Relaxed structures: NaYAsBr

Hydrostatic pressure was applied to NaYAsBr. The atoms and the lattice relaxed at each pressure.

NaYAsBr (R3m), at 2 GPa, relaxed in LDA:
{"group": "R3m", "cell": {"a": 4.074, "c": 20.004}, "sites": [["As", "3a", 0, 0, 0.7546], ["Br", "3a", 0, 0, 0.2483], ["Na", "3a", 0, 0, 0.0094], ["Y", "3a", 0, 0, 0.4876]]}

NaYAsBr (R3m), at 4 GPa, relaxed in LDA:
{"group": "R3m", "cell": {"a": 4.035, "c": 19.554}, "sites": [["As", "3a", 0, 0, 0.2465], ["Br", "3a", 0, 0, 0.75], ["Na", "3a", 0, 0, 0.9918], ["Y", "3a", 0, 0, 0.5117]]}

NaYAsBr (R3m), at 6 GPa, relaxed in LDA:
{"group": "R3m", "cell": {"a": 4.002, "c": 19.192}, "sites": [["As", "3a", 0, 0, 0.2475], ["Br", "3a", 0, 0, 0.7488], ["Na", "3a", 0, 0, 0.9927], ["Y", "3a", 0, 0, 0.5111]]}

NaYAsBr (R3m), at 8 GPa, relaxed in LDA:
{"group": "R3m", "cell": {"a": 3.974, "c": 18.886}, "sites": [["As", "3a", 0, 0, 0.7517], ["Br", "3a", 0, 0, 0.2522], ["Na", "3a", 0, 0, 0.0066], ["Y", "3a", 0, 0, 0.4895]]}
